Relaxed structures: Zr2As3Se

In Zr2As3Se, one Se atom in 4 was replaced by S, Cl or Br. All runs used one cell of 24 atoms, in which the atoms and the lattice relaxed.

Zr2As3Se (P4mm), relaxed in r2SCAN (VASP):
{"group": "P4mm", "cell": {"a": 3.81, "c": 8.078}, "sites": [["As", "1a", 0, 0, 0.6214], ["As", "2c", 0, 0.5, 0.0011], ["Se", "1b", 0.5, 0.5, 0.3784], ["Zr", "1a", 0, 0, 0.2644], ["Zr", "1b", 0.5, 0.5, 0.7336]]}

S substituting for Se in Zr2As3Se (P4mm), 1 in 4, relaxed in r2SCAN (VASP):
{"group": "I4mm", "cell": {"a": 7.599, "c": 16.113}, "sites": [["As", "8c", 0.2495, 0.2495, 0.1895], ["As", "8d", 0, 0.2491, 0.4998], ["As", "8d", 0, 0.2491, 0.9987], ["S", "2a", 0, 0, 0.3136], ["Se", "2a", 0, 0, 0.8113], ["Se", "4b", 0, 0.5, 0.3102], ["Zr", "2a", 0, 0, 0.1359], ["Zr", "2a", 0, 0, 0.6343], ["Zr", "4b", 0, 0.5, 0.1327], ["Zr", "8c", 0.2462, 0.2462, 0.3668]]}

S substituting for Se in Zr2As3Se (P4mm), 1 in 4, relaxed in PBEsol (VASP):
{"group": "I4mm", "cell": {"a": 7.514, "c": 16.004}, "sites": [["As", "8c", 0.2497, 0.2497, 0.1895], ["As", "8d", 0, 0.2495, 0.5003], ["As", "8d", 0, 0.2495, 0.9992], ["S", "2a", 0, 0, 0.3127], ["Se", "2a", 0, 0, 0.8107], ["Se", "4b", 0, 0.5, 0.3093], ["Zr", "2a", 0, 0, 0.1355], ["Zr", "2a", 0, 0, 0.634], ["Zr", "4b", 0, 0.5, 0.1326], ["Zr", "8c", 0.246, 0.246, 0.3668]]}

Cl substituting for Se in Zr2As3Se (P4mm), 1 in 4, relaxed in r2SCAN (VASP):
{"group": "I4mm", "cell": {"a": 7.636, "c": 16.087}, "sites": [["As", "8c", 0.2489, 0.2489, 0.1893], ["As", "8d", 0, 0.2488, 0.0001], ["As", "8d", 0, 0.2502, 0.4979], ["Cl", "2a", 0, 0, 0.3175], ["Se", "2a", 0, 0, 0.81], ["Se", "4b", 0, 0.5, 0.3111], ["Zr", "2a", 0, 0, 0.133], ["Zr", "2a", 0, 0, 0.6317], ["Zr", "4b", 0, 0.5, 0.1325], ["Zr", "8c", 0.2436, 0.2436, 0.8678]]}

Cl substituting for Se in Zr2As3Se (P4mm), 1 in 4, relaxed in PBEsol (VASP):
{"group": "I4mm", "cell": {"a": 7.548, "c": 15.976}, "sites": [["As", "8c", 0.2493, 0.2493, 0.1894], ["As", "8d", 0, 0.2483, 0.0006], ["As", "8d", 0, 0.2502, 0.4983], ["Cl", "2a", 0, 0, 0.3169], ["Se", "2a", 0, 0, 0.8091], ["Se", "4b", 0, 0.5, 0.3101], ["Zr", "2a", 0, 0, 0.1335], ["Zr", "2a", 0, 0, 0.6318], ["Zr", "4b", 0, 0.5, 0.1321], ["Zr", "8c", 0.2437, 0.2437, 0.8677]]}

Br substituting for Se in Zr2As3Se (P4mm), 1 in 4, relaxed in r2SCAN (VASP):
{"group": "I4mm", "cell": {"a": 7.654, "c": 16.137}, "sites": [["As", "8c", 0.2498, 0.2498, 0.1891], ["As", "8d", 0, 0.2493, 0.0005], ["As", "8d", 0, 0.2507, 0.4981], ["Br", "2a", 0, 0, 0.3137], ["Se", "2a", 0, 0, 0.8098], ["Se", "4b", 0, 0.5, 0.3115], ["Zr", "2a", 0, 0, 0.1315], ["Zr", "2a", 0, 0, 0.6311], ["Zr", "4b", 0, 0.5, 0.1329], ["Zr", "8c", 0.2417, 0.2417, 0.8685]]}

Br substituting for Se in Zr2As3Se (P4mm), 1 in 4, relaxed in PBEsol (VASP):
{"group": "I4mm", "cell": {"a": 7.564, "c": 16.028}, "sites": [["As", "8c", 0.25, 0.25, 0.6892], ["As", "8d", 0, 0.2487, 0.0011], ["As", "8d", 0, 0.2506, 0.4985], ["Br", "2a", 0, 0, 0.3129], ["Se", "2a", 0, 0, 0.8087], ["Se", "4b", 0, 0.5, 0.3106], ["Zr", "2a", 0, 0, 0.132], ["Zr", "2a", 0, 0, 0.6312], ["Zr", "4b", 0, 0.5, 0.1325], ["Zr", "8c", 0.2418, 0.2418, 0.8685]]}
